SrPd2Sb (R-3m)

The starting structure is a calculated one from the Alexandria database (agm001993706).

Our DFT code relaxed the cell in r2SCAN, with our DFT code's soft PAW datasets, plane waves to 500 eV, Gaussian smearing of 0.1 eV. A copy was also relaxed with the hybrid HSE06 (our DFT code).

Computing times, on virtual CPUs of a shared AMD EPYC server
Method | k-points | One run
r2SCAN (our DFT code) | 10×10×10 | 53 s on 1 CPU
revTPSS (VASP) | 10×10×10 | not given
HSE06 (our DFT code) | 8×8×8 | 34 s on 6 CPUs
One run is the wall time to compute the 4-atom cell from scratch, at fixed geometry with those k-points, plus any analysis of its bands, orbitals and charges, which differs between methods.

The plasma energy is the unscreened one, from the bands' slopes on the Fermi surface, which was sampled on a fine grid of its own, and not on the k-mesh. It is not the plasmon's energy, which is shifted by transitions between bands. Among metals that have been measured, Drude fits to optical data mostly come within 10% of such values for simple and noble metals. They are up to about 40% lower for transition metals and their compounds, and lower still for strongly correlated ones. The mean over directions is a root mean square, and can be far from the value in any one direction: here the values in the basal plane and along c differ by a factor of up to 4.3. The resistivity is only the part that phonons cause in a perfect, ordered crystal, by the Boltzmann equation with harmonic phonons and no thermal expansion. In tests, half of 74 compounds measured 1.1 to 2 times r2SCAN's value, or 1.2 to 2.1 times PBEsol's, in part from their defects. A quarter measured more, carbides often several times as much, and a few about a third less than was computed. The mean over directions is the inverse of the mean conductivity, and is near a polycrystal's value. HSE06 tends to make a metal's bands too wide and its moments too large, so a GGA is often nearer to measurement.

The crystal is trigonal, R-3m (No. 166, hexagonal axes), with a = 4.612 Å, c = 15.530 Å. Its sites are Sr 3a (0, 0, 0); Pd 6c (0, 0, 0.1981); Sb 3b (0, 0, 1/2).

Property | r2SCAN | HSE06
Formation energy (eV/atom) | −0.806 | −0.939
Volume per atom (Å³) | 23.84 | 23.97
Resistivity from phonons at 300 K (mean over directions), in μΩ cm | 22.6 | n/a
Drude plasma energy (mean over directions), in eV | 4.83 | n/a

It has no band gap in r2SCAN, and the states at the Fermi level are mainly Sb p and Pd d. It has none in HSE06 either.

At 0 K, r2SCAN finds no imaginary vibration in a supercell of 256 atoms.